Hexagonal Na6GeTe from first principles

This crystal was built from Ag6CSe (P-6m2; itself made from Li3Sb by substitution) by replacing Se by Te, then replacing Ag by Na, then replacing C by Ge.

Method
The geometry is from PBE (GPAW, 500 eV cutoff) under symmetry constraints. Single-point runs followed with LAK (VASP). Values from the machine-learned potential PET-OMat-S follow a separate relaxation.

Computing times, on virtual CPUs of a shared server
Method | k-points | One run
PBE (GPAW) | 8×8×4 | 92 s on 2 CPUs
LAK (VASP) | 8×8×4 | not given
HSE06 (VASP) | 4×4×2 | not given
PET-OMat-S | n/a | under 1 s on 1 CPU
One run is the wall time to compute the 8-atom cell from scratch, at fixed geometry with those k-points, plus any analysis of its bands, orbitals and charges, which differs between methods.

The density of states is a broadened average over interpolated bands, and can be 20% or more from the value at the Fermi level itself.

Structure
The crystal is hexagonal (P-6m2). Its primitive cell in POSCAR format:
Na6GeTe
1.0
5.3396 0 0
-2.6698 4.6242 0
0 0 9.6255
Ge Te Na
1 1 6
Direct
0.3333 0.6667 0
0.6667 0.3333 0.5
0.3333 0.6667 0.6971
0.6667 0.3333 0.1521
0 0 0
0 0 0.5
0.3333 0.6667 0.3029
0.6667 0.3333 0.8479

Properties
Method | Formation energy (eV/atom) | Volume per atom (Å³) | Bulk modulus (GPa) | Density of states at E_F (states/eV per atom)
PBE | −0.336 | 29.71 | n/a | 0.25
PET-OMat-S | −0.351 | 29.59 | 16 | n/a
LAK | n/a | n/a | n/a | 0.17

It has no band gap in PBE.

Stability
At 0 K, PET-OMat-S finds it unstable, with imaginary vibration in a supercell of 32 atoms (down to 44i cm⁻¹).